Relaxed structures: BeAg2SiTe4

In BeAg2SiTe4, one Ag atom in 16 (site 1 of 2) was replaced by Zn or Au. All runs used one cell of 64 atoms, in which the atoms and the lattice relaxed.

Zn substituting for Ag (site 1 of 2) in BeAg2SiTe4 (I-4), 1 in 16, relaxed in r2SCAN:
{"group": "I-4", "cell": {"a": 12.498, "c": 23.035}, "sites": [["Ag", "2b", 0, 0, 0.5], ["Ag", "4f", 0, 0.5, 0.501], ["Ag", "8g", 0.0006, 0.2503, 0.1251], ["Ag", "8g", 0.0023, 0.7504, 0.625], ["Ag", "8g", 0.2478, 0.751, 0.2498], ["Be", "2c", 0, 0.5, 0.25], ["Be", "2d", 0, 0.5, 0.75], ["Be", "4e", 0, 0, 0.2515], ["Be", "8g", 0.2475, 0.7513, 0.9983], ["Si", "8g", 0.0005, 0.2504, 0.3756], ["Si", "8g", 0.0039, 0.7518, 0.8739], ["Te", "8g", 0.1056, 0.3758, 0.8105], ["Te", "8g", 0.106, 0.8778, 0.3115], ["Te", "8g", 0.1062, 0.3781, 0.3107], ["Te", "8g", 0.108, 0.8791, 0.8086], ["Te", "8g", 0.1235, 0.1384, 0.941], ["Te", "8g", 0.1274, 0.6429, 0.4401], ["Te", "8g", 0.1282, 0.6436, 0.9388], ["Te", "8g", 0.1297, 0.1464, 0.4405], ["Zn", "2a", 0, 0, 0]]}

Zn substituting for Ag (site 1 of 2) in BeAg2SiTe4 (I-4), 1 in 16, relaxed in PBEsol:
{"group": "I-4", "cell": {"a": 12.301, "c": 23.021}, "sites": [["Ag", "2b", 0, 0, 0.5], ["Ag", "4f", 0, 0.5, 0.5008], ["Ag", "8g", 0.0006, 0.2497, 0.1247], ["Ag", "8g", 0.002, 0.7505, 0.6249], ["Ag", "8g", 0.2481, 0.7507, 0.2497], ["Be", "2c", 0, 0.5, 0.25], ["Be", "2d", 0, 0.5, 0.75], ["Be", "4e", 0, 0, 0.2512], ["Be", "8g", 0.2479, 0.7513, 0.9985], ["Si", "8g", 0.0005, 0.2503, 0.3754], ["Si", "8g", 0.0039, 0.7512, 0.8739], ["Te", "8g", 0.1079, 0.3772, 0.8101], ["Te", "8g", 0.1082, 0.8788, 0.3108], ["Te", "8g", 0.1085, 0.3793, 0.3104], ["Te", "8g", 0.11, 0.8799, 0.8084], ["Te", "8g", 0.1251, 0.1377, 0.9411], ["Te", "8g", 0.1283, 0.641, 0.4404], ["Te", "8g", 0.1292, 0.6412, 0.9394], ["Te", "8g", 0.1303, 0.1439, 0.4409], ["Zn", "2a", 0, 0, 0]]}

Au substituting for Ag (site 1 of 2) in BeAg2SiTe4 (I-4), 1 in 16, relaxed in r2SCAN:
{"group": "I-4", "cell": {"a": 12.504, "c": 22.951}, "sites": [["Ag", "2b", 0, 0, 0.5], ["Ag", "4f", 0, 0.5, 0.5004], ["Ag", "8g", 0.0001, 0.2506, 0.1254], ["Ag", "8g", 0.0003, 0.7496, 0.6248], ["Ag", "8g", 0.2496, 0.2497, 0.7499], ["Au", "2a", 0, 0, 0], ["Be", "2c", 0, 0.5, 0.25], ["Be", "2d", 0, 0.5, 0.75], ["Be", "4e", 0, 0, 0.2503], ["Be", "8g", 0.2488, 0.2489, 0.0003], ["Si", "8g", 0.0001, 0.2499, 0.3752], ["Si", "8g", 0.0001, 0.7513, 0.875], ["Te", "8g", 0.1053, 0.3768, 0.3103], ["Te", "8g", 0.1053, 0.3765, 0.8105], ["Te", "8g", 0.1056, 0.8773, 0.3108], ["Te", "8g", 0.1058, 0.8774, 0.8101], ["Te", "8g", 0.1261, 0.1417, 0.94], ["Te", "8g", 0.1268, 0.6452, 0.9395], ["Te", "8g", 0.127, 0.6441, 0.4397], ["Te", "8g", 0.128, 0.1452, 0.4399]]}

Au substituting for Ag (site 1 of 2) in BeAg2SiTe4 (I-4), 1 in 16, relaxed in PBEsol:
{"group": "I-4", "cell": {"a": 12.301, "c": 22.955}, "sites": [["Ag", "2b", 0, 0, 0.5], ["Ag", "4f", 0, 0.5, 0.5003], ["Ag", "8g", 0.0001, 0.7496, 0.6248], ["Ag", "8g", 0.0002, 0.2509, 0.1254], ["Ag", "8g", 0.2497, 0.2499, 0.7499], ["Au", "2a", 0, 0, 0], ["Be", "2c", 0, 0.5, 0.25], ["Be", "2d", 0, 0.5, 0.75], ["Be", "4e", 0, 0, 0.2502], ["Be", "8g", 0.2491, 0.2492, 0.0002], ["Si", "8g", 0.0001, 0.2489, 0.875], ["Si", "8g", 0.0001, 0.2498, 0.3752], ["Te", "8g", 0.1074, 0.3777, 0.3099], ["Te", "8g", 0.1076, 0.3777, 0.8101], ["Te", "8g", 0.1079, 0.8783, 0.3103], ["Te", "8g", 0.1079, 0.8784, 0.8098], ["Te", "8g", 0.1278, 0.14, 0.9402], ["Te", "8g", 0.1278, 0.6429, 0.9399], ["Te", "8g", 0.1279, 0.6421, 0.4401], ["Te", "8g", 0.1289, 0.1427, 0.4402]]}

Au substituting for Ag (site 1 of 2) in BeAg2SiTe4 (I-4), 1 in 16, relaxed in HSE06:
{"group": "I-4", "cell": {"a": 12.506, "c": 22.916}, "sites": [["Ag", "2b", 0, 0, 0.5], ["Ag", "4f", 0, 0.5, 0.5004], ["Ag", "8g", 0.0001, 0.2505, 0.1253], ["Ag", "8g", 0.0003, 0.7495, 0.6248], ["Ag", "8g", 0.2497, 0.2497, 0.7499], ["Au", "2a", 0, 0, 0], ["Be", "2c", 0, 0.5, 0.25], ["Be", "2d", 0, 0.5, 0.75], ["Be", "4e", 0, 0, 0.2503], ["Be", "8g", 0.2488, 0.2488, 0.0002], ["Si", "8g", 0.0001, 0.25, 0.3752], ["Si", "8g", 0.0002, 0.7513, 0.875], ["Te", "8g", 0.1041, 0.3763, 0.8105], ["Te", "8g", 0.1041, 0.3768, 0.3103], ["Te", "8g", 0.1044, 0.8772, 0.3108], ["Te", "8g", 0.1047, 0.8773, 0.81], ["Te", "8g", 0.1257, 0.1427, 0.9401], ["Te", "8g", 0.1267, 0.6463, 0.9395], ["Te", "8g", 0.1269, 0.6453, 0.4398], ["Te", "8g", 0.1279, 0.1464, 0.4399]]}
